Relaxed structures: ScCuB

Films of ScCuB with (100) faces were cut to different thicknesses. Each has the bulk's composition, and bare surfaces. Indices refer to the conventional cell of the ordered crystal (Cmcm). The in-plane lattice was held at the bulk's, and all atoms relaxed.

ScCuB (Cmcm), relaxed in r2SCAN+D3(BJ)-ATM:
{"group": "Cmcm", "cell": {"a": 3.426, "b": 13.877, "c": 3.116}, "sites": [["B", "4c", 0, 0.4699, 0.75], ["Cu", "4c", 0, 0.2952, 0.75], ["Sc", "4c", 0, 0.0994, 0.75]]}

The (100) surface of ScCuB (Cmcm), 3.4 Å film, relaxed in r2SCAN:
12
Lattice="3.126 0 0 0 13.9338 0 0 0 14.7037" pbc="T T F"
Sc 0.781 5.27 5.948
Sc 2.344 8.664 5.948
Cu 0.781 2.609 6.95
Cu 2.344 11.325 6.95
B 2.344 6.598 7.096
B 0.781 7.336 7.096
B 0.781 0.369 7.607
B 2.344 13.565 7.607
Cu 2.344 4.358 7.754
Cu 0.781 9.576 7.754
Sc 2.344 1.697 8.755
Sc 0.781 12.237 8.755

The (100) surface of ScCuB (Cmcm), 3.4 Å film, relaxed in PBEsol:
12
Lattice="3.1149 0 0 0 13.8008 0 0 0 14.7037" pbc="T T F"
Sc 0.779 5.296 5.971
Sc 2.336 8.505 5.971
Cu 0.779 2.57 6.963
Cu 2.336 11.23 6.963
B 2.336 6.522 7.221
B 0.779 7.278 7.221
B 0.779 0.378 7.482
B 2.336 13.423 7.482
Cu 2.336 4.33 7.74
Cu 0.779 9.471 7.74
Sc 2.336 1.604 8.733
Sc 0.779 12.197 8.733

The (100) surface of ScCuB (Cmcm), 3.4 Å film, relaxed in r2SCAN+D3(BJ)-ATM:
12
Lattice="3.1164 0 0 0 13.876 0 0 0 14.7037" pbc="T T F"
Sc 0.779 5.265 5.953
Sc 2.337 8.611 5.953
Cu 0.779 2.595 6.946
Cu 2.337 11.281 6.946
B 2.337 6.567 7.135
B 0.779 7.309 7.135
B 0.779 0.371 7.569
B 2.337 13.505 7.569
Cu 2.337 4.343 7.758
Cu 0.779 9.533 7.758
Sc 2.337 1.673 8.751
Sc 0.779 12.203 8.751

The (100) surface of ScCuB (Cmcm), 5.1 Å film, relaxed in r2SCAN:
18
Lattice="3.126 0 0 0 13.9338 0 0 0 16.4073" pbc="T T F"
B 0.781 0.292 6.501
Sc 0.781 5.626 6.492
Sc 2.344 8.307 6.492
B 2.344 13.642 6.501
Cu 0.781 2.841 6.63
Cu 2.344 11.093 6.63
Sc 2.344 1.41 8.204
Cu 2.344 4.132 8.204
B 2.344 6.546 8.204
B 0.781 7.388 8.204
Cu 0.781 9.801 8.204
Sc 0.781 12.523 8.204
Cu 0.781 2.841 9.777
Cu 2.344 11.093 9.777
B 0.781 0.292 9.907
Sc 0.781 5.626 9.916
Sc 2.344 8.307 9.916
B 2.344 13.642 9.907

The (100) surface of ScCuB (Cmcm), 5.1 Å film, relaxed in PBEsol:
18
Lattice="3.1149 0 0 0 13.8008 0 0 0 16.4073" pbc="T T F"
B 0.779 0.317 6.53
Sc 0.779 5.565 6.513
Sc 2.336 8.236 6.513
B 2.336 13.484 6.53
Cu 0.779 2.765 6.628
Cu 2.336 11.036 6.628
Sc 2.336 1.382 8.204
Cu 2.336 4.087 8.204
B 2.336 6.479 8.204
B 0.779 7.322 8.204
Cu 0.779 9.714 8.204
Sc 0.779 12.418 8.204
Cu 0.779 2.765 9.78
Cu 2.336 11.036 9.78
B 0.779 0.317 9.877
Sc 0.779 5.565 9.894
Sc 2.336 8.236 9.894
B 2.336 13.484 9.877

The (100) surface of ScCuB (Cmcm), 5.1 Å film, relaxed in r2SCAN+D3(BJ)-ATM:
18
Lattice="3.1164 0 0 0 13.876 0 0 0 16.4073" pbc="T T F"
B 0.779 0.295 6.502
Sc 0.779 5.6 6.492
Sc 2.337 8.276 6.492
B 2.337 13.581 6.502
Cu 0.779 2.822 6.624
Cu 2.337 11.054 6.624
Sc 2.337 1.405 8.204
Cu 2.337 4.114 8.204
B 2.337 6.517 8.204
B 0.779 7.359 8.204
Cu 0.779 9.762 8.204
Sc 0.779 12.471 8.204
Cu 0.779 2.822 9.783
Cu 2.337 11.054 9.783
B 0.779 0.295 9.905
Sc 0.779 5.6 9.916
Sc 2.337 8.276 9.916
B 2.337 13.581 9.905

The (100) surface of ScCuB (Cmcm), 6.8 Å film, relaxed in r2SCAN:
24
Lattice="3.126 0 0 0 13.9338 0 0 0 18.111" pbc="T T F"
Sc 0.781 5.564 6.353
Sc 2.344 8.37 6.353
Cu 0.781 2.659 6.644
Cu 2.344 11.275 6.644
B 0.781 0.342 6.73
B 2.344 13.592 6.73
Cu 2.344 4.103 8.007
B 2.344 6.558 7.978
B 0.781 7.376 7.978
Cu 0.781 9.831 8.007
Sc 2.344 1.405 8.355
Sc 0.781 12.529 8.355
Sc 0.781 5.562 9.756
Sc 2.344 8.372 9.756
B 0.781 0.409 10.133
Cu 0.781 2.864 10.103
Cu 2.344 11.07 10.103
B 2.344 13.524 10.133
B 2.344 6.625 11.381
B 0.781 7.309 11.381
Cu 2.344 4.308 11.467
Cu 0.781 9.626 11.467
Sc 2.344 1.403 11.758
Sc 0.781 12.531 11.758

The (100) surface of ScCuB (Cmcm), 6.8 Å film, relaxed in PBEsol:
24
Lattice="3.1149 0 0 0 13.8008 0 0 0 18.111" pbc="T T F"
Sc 0.779 5.516 6.374
Sc 2.336 8.285 6.374
Cu 0.779 2.624 6.671
Cu 2.336 11.177 6.671
B 0.779 0.353 6.765
B 2.336 13.448 6.765
Cu 2.336 4.076 8.026
B 2.336 6.487 7.985
B 0.779 7.314 7.985
Cu 0.779 9.725 8.026
Sc 2.336 1.384 8.364
Sc 0.779 12.417 8.364
Sc 0.779 5.517 9.747
Sc 2.336 8.284 9.747
B 0.779 0.413 10.126
Cu 0.779 2.825 10.085
Cu 2.336 10.976 10.085
B 2.336 13.388 10.126
B 2.336 6.547 11.346
B 0.779 7.254 11.346
Cu 2.336 4.276 11.44
Cu 0.779 9.525 11.44
Sc 2.336 1.384 11.737
Sc 0.779 12.416 11.737

The (100) surface of ScCuB (Cmcm), 6.8 Å film, relaxed in r2SCAN+D3(BJ)-ATM:
24
Lattice="3.1164 0 0 0 13.876 0 0 0 18.111" pbc="T T F"
Sc 0.779 5.542 6.365
Sc 2.337 8.334 6.365
Cu 0.779 2.66 6.644
Cu 2.337 11.216 6.644
B 0.779 0.338 6.717
B 2.337 13.538 6.717
Cu 2.337 4.086 8.027
B 2.337 6.526 7.992
B 0.779 7.35 7.992
Cu 0.779 9.79 8.027
Sc 2.337 1.398 8.349
Sc 0.779 12.478 8.349
Sc 0.779 5.54 9.762
Sc 2.337 8.336 9.762
B 0.779 0.412 10.119
Cu 0.779 2.852 10.084
Cu 2.337 11.024 10.084
B 2.337 13.464 10.119
B 2.337 6.6 11.394
B 0.779 7.276 11.394
Cu 2.337 4.278 11.467
Cu 0.779 9.598 11.467
Sc 2.337 1.396 11.746
Sc 0.779 12.48 11.746
